Relaxed structures: PdCuZn4

In PdCuZn4, every Pd atom was replaced by Rh, Ag, Pt or Au. Each began in the structure of PdCuZn4, and the atoms and the lattice relaxed within its symmetry.

PdCuZn4 (C2/m), relaxed in PBEsol (our DFT code):
{"group": "C2/m", "cell": {"a": 8.605, "b": 3.576, "c": 5.474, "beta": 108.97}, "sites": [["Cu", "2c", 0, 0, 0.5], ["Pd", "2a", 0, 0, 0], ["Zn", "4i", 0.1643, 0.5, 0.8276], ["Zn", "4i", 0.1649, 0.5, 0.337]]}

PdCuZn4 (C2/m), relaxed in BEEF-vdW (VASP):
{"group": "C2/m", "cell": {"a": 8.857, "b": 3.682, "c": 5.63, "beta": 108.9}, "sites": [["Cu", "2c", 0, 0, 0.5], ["Pd", "2a", 0, 0, 0], ["Zn", "4i", 0.1641, 0.5, 0.8284], ["Zn", "4i", 0.1644, 0.5, 0.3361]]}

PdCuZn4 (C2/m), relaxed in r2SCAN+SOC (our DFT code):
{"group": "C2/m", "cell": {"a": 8.666, "b": 3.574, "c": 5.515, "beta": 108.99}, "sites": [["Cu", "2c", 0, 0, 0.5], ["Pd", "2a", 0, 0, 0], ["Zn", "4i", 0.1642, 0.5, 0.8274], ["Zn", "4i", 0.1649, 0.5, 0.337]]}

PdCuZn4 (C2/m), relaxed in HSE06 (our DFT code):
{"group": "C2/m", "cell": {"a": 8.871, "b": 3.536, "c": 5.647, "beta": 108.67}, "sites": [["Cu", "2c", 0, 0, 0.5], ["Pd", "2a", 0, 0, 0], ["Zn", "4i", 0.1625, 0.5, 0.3338], ["Zn", "4i", 0.164, 0.5, 0.8295]]}

RhCuZn4 (C2/m), relaxed in PBEsol (our DFT code):
{"group": "C2/m", "cell": {"a": 8.485, "b": 3.676, "c": 5.331, "beta": 109.7}, "sites": [["Cu", "2c", 0, 0, 0.5], ["Rh", "2a", 0, 0, 0], ["Zn", "4i", 0.1634, 0.5, 0.8317], ["Zn", "4i", 0.1643, 0.5, 0.3334]]}

RhCuZn4 (C2/m), relaxed in BEEF-vdW (VASP):
{"group": "C2/m", "cell": {"a": 8.743, "b": 3.807, "c": 5.459, "beta": 110.93}, "sites": [["Cu", "2c", 0, 0, 0.5], ["Rh", "2a", 0, 0, 0], ["Zn", "4i", 0.1629, 0.5, 0.3327], ["Zn", "4i", 0.1635, 0.5, 0.834]]}

RhCuZn4 (C2/m), relaxed in r2SCAN+SOC (our DFT code):
{"group": "C2/m", "cell": {"a": 8.532, "b": 3.673, "c": 5.369, "beta": 109.56}, "sites": [["Cu", "2c", 0, 0, 0.5], ["Rh", "2a", 0, 0, 0], ["Zn", "4i", 0.1634, 0.5, 0.8316], ["Zn", "4i", 0.1641, 0.5, 0.3329]]}

AgCuZn4 (C2/m), relaxed in PBEsol (our DFT code):
{"group": "C2/m", "cell": {"a": 8.871, "b": 3.431, "c": 5.729, "beta": 108.69}, "sites": [["Ag", "2a", 0, 0, 0], ["Cu", "2c", 0, 0, 0.5], ["Zn", "4i", 0.1646, 0.5, 0.3456], ["Zn", "4i", 0.1667, 0.5, 0.8198]]}

AgCuZn4 (C2/m), relaxed in BEEF-vdW (VASP) (doubtful: it relaxed to a cell whose proportions differ from the given one's by over 8%):
{"group": "C2/m", "cell": {"a": 9.351, "b": 3.226, "c": 6.409, "beta": 109.77}, "sites": [["Ag", "2a", 0, 0, 0], ["Cu", "2c", 0, 0, 0.5], ["Zn", "4i", 0.1596, 0.5, 0.3492], ["Zn", "4i", 0.1703, 0.5, 0.8163]]}

AgCuZn4 (C2/m), relaxed in r2SCAN+SOC (our DFT code):
{"group": "C2/m", "cell": {"a": 9.026, "b": 3.357, "c": 5.838, "beta": 108.6}, "sites": [["Ag", "2a", 0, 0, 0], ["Cu", "2c", 0, 0, 0.5], ["Zn", "4i", 0.1636, 0.5, 0.3467], ["Zn", "4i", 0.1678, 0.5, 0.819]]}

PtCuZn4 (C2/m), relaxed in PBEsol (our DFT code):
{"group": "C2/m", "cell": {"a": 8.527, "b": 3.661, "c": 5.428, "beta": 108.75}, "sites": [["Cu", "2c", 0, 0, 0.5], ["Pt", "2a", 0, 0, 0], ["Zn", "4i", 0.1635, 0.5, 0.3373], ["Zn", "4i", 0.1649, 0.5, 0.8278]]}

PtCuZn4 (C2/m), relaxed in BEEF-vdW (VASP):
{"group": "C2/m", "cell": {"a": 8.793, "b": 3.736, "c": 5.59, "beta": 108.7}, "sites": [["Cu", "2c", 0, 0, 0.5], ["Pt", "2a", 0, 0, 0], ["Zn", "4i", 0.1622, 0.5, 0.3361], ["Zn", "4i", 0.1652, 0.5, 0.8292]]}

PtCuZn4 (C2/m), relaxed in r2SCAN+SOC (our DFT code):
{"group": "C2/m", "cell": {"a": 8.552, "b": 3.676, "c": 5.454, "beta": 108.67}, "sites": [["Cu", "2c", 0, 0, 0.5], ["Pt", "2a", 0, 0, 0], ["Zn", "4i", 0.1628, 0.5, 0.3366], ["Zn", "4i", 0.165, 0.5, 0.8281]]}

AuCuZn4 (C2/m), relaxed in PBEsol (our DFT code):
{"group": "C2/m", "cell": {"a": 8.737, "b": 3.539, "c": 5.667, "beta": 108.79}, "sites": [["Au", "2a", 0, 0, 0], ["Cu", "2c", 0, 0, 0.5], ["Zn", "4i", 0.1653, 0.5, 0.3459], ["Zn", "4i", 0.1656, 0.5, 0.819]]}

AuCuZn4 (C2/m), relaxed in BEEF-vdW (VASP):
{"group": "C2/m", "cell": {"a": 9.021, "b": 3.636, "c": 5.848, "beta": 108.7}, "sites": [["Au", "2a", 0, 0, 0], ["Cu", "2c", 0, 0, 0.5], ["Zn", "4i", 0.1648, 0.5, 0.3455], ["Zn", "4i", 0.1656, 0.5, 0.8186]]}

AuCuZn4 (C2/m), relaxed in r2SCAN+SOC (our DFT code):
{"group": "C2/m", "cell": {"a": 8.79, "b": 3.533, "c": 5.709, "beta": 108.74}, "sites": [["Au", "2a", 0, 0, 0], ["Cu", "2c", 0, 0, 0.5], ["Zn", "4i", 0.1647, 0.5, 0.3457], ["Zn", "4i", 0.1657, 0.5, 0.8192]]}

AuCuZn4 (C2/m), relaxed in HSE06 (our DFT code):
{"group": "C2/m", "cell": {"a": 9.073, "b": 3.428, "c": 5.939, "beta": 108.99}, "sites": [["Au", "2a", 0, 0, 0], ["Cu", "2c", 0, 0, 0.5], ["Zn", "4i", 0.1612, 0.5, 0.3453], ["Zn", "4i", 0.1664, 0.5, 0.8193]]}
